Crystal record: NaInSeTe (C2/m)

NaInSeTe was built from NaAlSeTe (Ima2; itself made from NaAlSe2 by substitution) by rearranging the Se and Te atoms into a pattern of space group Cm, then replacing Al by In.

Structure relaxed by PBEsol in the program VASP. Also run on that structure: the hybrid HSE06@PBE (GPAW). Relaxed separately: the machine-learned potential PET-MAD-S 1.6+D3(BJ).

Computing times, on virtual CPUs of a shared server
Method | k-points | One run
PBEsol (VASP) | 5×5×5 | not given
mBJ (VASP) | 5×5×5 | not given
HSE06@PBE (GPAW) | 3×3×3 | 2.9 min on 2 CPUs
PET-MAD-S 1.6+D3(BJ) | n/a | under 1 s on 1 CPU
One run is the wall time to compute the 8-atom cell from scratch, at fixed geometry with those k-points, plus any analysis of its bands, orbitals and charges, which differs between methods.

The relaxed crystal lies within 0.1 Å of the higher symmetry Fmmm. In a test of crystals so near a higher symmetry, about one in twenty had stopped over 1 meV per atom short of its minimum. The HSE06@PBE k-mesh misses a band edge, which was reached by a step of 0.24 eV along the PBEsol bands. Spin-orbit coupling is left out of the properties listed below, though the crystal holds Te. In PBEsol, the valence edge lies off the points of symmetry and was only roughly located, which at times puts the hole mass 10% or more off.

The crystal is monoclinic (C2/m). Its primitive cell in extended XYZ format, in Å:
8
Lattice="3.4912 3.918 -3.8798 -3.4912 3.918 -3.8798 0 0.1449 7.9323" pbc="T T T"
Na -0.005 3.954 -1.897
Na -3.486 3.954 -1.897
In -0.066 4.027 2.069
In -3.425 4.027 2.069
Se -1.746 2.606 3.494
Se -1.746 5.447 0.644
Te 1.746 5.403 -4.336
Te 1.746 2.505 0.542

In has 2 Se at 2.62 and 2 Te at 2.82 Å.

Property | PBEsol | HSE06@PBE | PET-MAD-S 1.6+D3(BJ)
Band gap (eV) | 1.16 | 1.95 | n/a
Formation energy (eV/atom) | −0.654 | n/a | −0.872
Volume per atom (Å³) | 27.62 | n/a | 27.55
Harmonic-mean hole mass (m_e) | 0.49 | n/a | n/a

In PBEsol the gap is indirect; the valence edge is mainly Se p and Te p; the conduction edge is mainly In s and Te p.

At 0 K, PET-MAD-S 1.6+D3(BJ) finds it unstable, with imaginary vibration at the zone centre (down to 29i cm⁻¹).